Relaxed structures: LiIrPb2O6

In LiIrPb2O6, one Li atom in 4 was replaced by Mg or Pt. All runs used one cell of 40 atoms, in which the atoms and the lattice relaxed.

LiIrPb2O6 (R3), relaxed in PBEsol:
{"group": "R3", "cell": {"a": 5.598, "c": 13.801}, "sites": [["Ir", "3a", 0, 0, 0.4757], ["Li", "3a", 0, 0, 0.9946], ["O", "9b", 0.0134, 0.4184, 0.2166], ["O", "9b", 0.0886, 0.7209, 0.0573], ["Pb", "3a", 0, 0, 0.249], ["Pb", "3a", 0, 0, 0.7624]]}

LiIrPb2O6 (R3), relaxed in r2SCAN+SOC:
{"group": "R3", "cell": {"a": 5.576, "c": 14.022}, "sites": [["Ir", "3a", 0, 0, 0.475], ["Li", "3a", 0, 0, 0.9965], ["O", "9b", 0.0101, 0.4088, 0.2148], ["O", "9b", 0.0783, 0.7093, 0.0564], ["Pb", "3a", 0, 0, 0.2522], ["Pb", "3a", 0, 0, 0.7663]]}

Mg substituting for Li in LiIrPb2O6 (R3), 1 in 4, relaxed in r2SCAN:
{"group": "R3", "cell": {"a": 11.202, "c": 13.798}, "sites": [["Ir", "3a", 0, 0, 0.4768], ["Ir", "9b", 0.0004, 0.5005, 0.4765], ["Li", "9b", 0.0015, 0.5005, 0.9946], ["Mg", "3a", 0, 0, 0.9831], ["O", "9b", 0.0151, 0.7103, 0.7261], ["O", "9b", 0.0188, 0.2138, 0.7222], ["O", "9b", 0.0272, 0.1502, 0.3918], ["O", "9b", 0.041, 0.3692, 0.8825], ["O", "9b", 0.0416, 0.8741, 0.8839], ["O", "9b", 0.1298, 0.6737, 0.8853], ["O", "9b", 0.1603, 0.1232, 0.5524], ["O", "9b", 0.1795, 0.0443, 0.0575], ["Pb", "3a", 0, 0, 0.2504], ["Pb", "3a", 0, 0, 0.7499], ["Pb", "9b", 0.0026, 0.5019, 0.2478], ["Pb", "9b", 0.1668, 0.8326, 0.0974]]}

Mg substituting for Li in LiIrPb2O6 (R3), 1 in 4, relaxed in PBEsol:
{"group": "R3", "cell": {"a": 11.214, "c": 13.642}, "sites": [["Ir", "3a", 0, 0, 0.5225], ["Ir", "9b", 0.1666, 0.8327, 0.8563], ["Li", "9b", 0.167, 0.3345, 0.3405], ["Mg", "3a", 0, 0, 0.0174], ["O", "9b", 0.0062, 0.2955, 0.7827], ["O", "9b", 0.0081, 0.7947, 0.7798], ["O", "9b", 0.0393, 0.8798, 0.4458], ["O", "9b", 0.0466, 0.6811, 0.9397], ["O", "9b", 0.0474, 0.1796, 0.9416], ["O", "9b", 0.1352, 0.4503, 0.9437], ["O", "9b", 0.151, 0.0311, 0.6072], ["O", "9b", 0.1689, 0.1243, 0.1148], ["Pb", "3a", 0, 0, 0.2545], ["Pb", "3a", 0, 0, 0.7519], ["Pb", "9b", 0.0012, 0.5008, 0.2394], ["Pb", "9b", 0.1673, 0.8315, 0.0882]]}

Mg substituting for Li in LiIrPb2O6 (R3), 1 in 4, relaxed in r2SCAN+SOC:
{"group": "R3", "cell": {"a": 11.19, "c": 13.847}, "sites": [["Ir", "3a", 0, 0, 0.4766], ["Ir", "9b", 0.0003, 0.5004, 0.4763], ["Li", "9b", 0.0018, 0.5007, 0.9954], ["Mg", "3a", 0, 0, 0.9834], ["O", "9b", 0.0156, 0.7083, 0.7257], ["O", "9b", 0.0193, 0.2124, 0.7218], ["O", "9b", 0.0246, 0.1497, 0.3914], ["O", "9b", 0.0395, 0.3683, 0.882], ["O", "9b", 0.0404, 0.8731, 0.8833], ["O", "9b", 0.1309, 0.6731, 0.8848], ["O", "9b", 0.1608, 0.1249, 0.5517], ["O", "9b", 0.1796, 0.0422, 0.0573], ["Pb", "3a", 0, 0, 0.2511], ["Pb", "3a", 0, 0, 0.7513], ["Pb", "9b", 0.0027, 0.5019, 0.2486], ["Pb", "9b", 0.1667, 0.8326, 0.0991]]}

Pt substituting for Li in LiIrPb2O6 (R3), 1 in 4, relaxed in r2SCAN:
{"group": "R3", "cell": {"a": 11.259, "c": 13.631}, "sites": [["Ir", "3a", 0, 0, 0.52], ["Ir", "9b", 0.0008, 0.501, 0.5219], ["Li", "9b", 0.166, 0.8322, 0.339], ["O", "9b", 0.005, 0.2926, 0.7817], ["O", "9b", 0.0065, 0.7962, 0.7803], ["O", "9b", 0.0429, 0.1801, 0.9484], ["O", "9b", 0.0441, 0.8846, 0.4413], ["O", "9b", 0.0464, 0.682, 0.9404], ["O", "9b", 0.135, 0.4503, 0.9425], ["O", "9b", 0.153, 0.0366, 0.6039], ["O", "9b", 0.1601, 0.1266, 0.1181], ["Pb", "3a", 0, 0, 0.2632], ["Pb", "3a", 0, 0, 0.7479], ["Pb", "9b", 0.0056, 0.5049, 0.2379], ["Pb", "9b", 0.1687, 0.3435, 0.0888], ["Pt", "3a", 0, 0, 0.0219]]}

Pt substituting for Li in LiIrPb2O6 (R3), 1 in 4, relaxed in PBEsol:
{"group": "R3", "cell": {"a": 11.246, "c": 13.52}, "sites": [["Ir", "3a", 0, 0, 0.5191], ["Ir", "9b", 0.0008, 0.501, 0.5217], ["Li", "9b", 0, 0.501, 0.0067], ["O", "9b", 0.0061, 0.2919, 0.7802], ["O", "9b", 0.0064, 0.7955, 0.78], ["O", "9b", 0.0442, 0.1817, 0.9487], ["O", "9b", 0.0456, 0.8861, 0.4399], ["O", "9b", 0.0472, 0.682, 0.9406], ["O", "9b", 0.1338, 0.4497, 0.9418], ["O", "9b", 0.1539, 0.0396, 0.6029], ["O", "9b", 0.1612, 0.1271, 0.118], ["Pb", "3a", 0, 0, 0.2639], ["Pb", "3a", 0, 0, 0.7488], ["Pb", "9b", 0.0062, 0.5049, 0.24], ["Pb", "9b", 0.1689, 0.3437, 0.0906], ["Pt", "3a", 0, 0, 0.0209]]}

Pt substituting for Li in LiIrPb2O6 (R3), 1 in 4, relaxed in r2SCAN+SOC:
{"group": "R3", "cell": {"a": 11.26, "c": 13.647}, "sites": [["Ir", "3a", 0, 0, 0.5203], ["Ir", "9b", 0.0009, 0.5011, 0.5219], ["Li", "9b", 0.1664, 0.832, 0.3386], ["O", "9b", 0.0044, 0.2927, 0.7824], ["O", "9b", 0.0068, 0.7967, 0.78], ["O", "9b", 0.042, 0.1787, 0.9483], ["O", "9b", 0.0431, 0.8835, 0.4419], ["O", "9b", 0.0455, 0.6818, 0.9398], ["O", "9b", 0.1354, 0.4499, 0.9432], ["O", "9b", 0.1524, 0.0345, 0.6045], ["O", "9b", 0.1598, 0.1264, 0.1177], ["Pb", "3a", 0, 0, 0.264], ["Pb", "3a", 0, 0, 0.7477], ["Pb", "9b", 0.0055, 0.505, 0.2369], ["Pb", "9b", 0.1686, 0.3436, 0.0887], ["Pt", "3a", 0, 0, 0.0224]]}
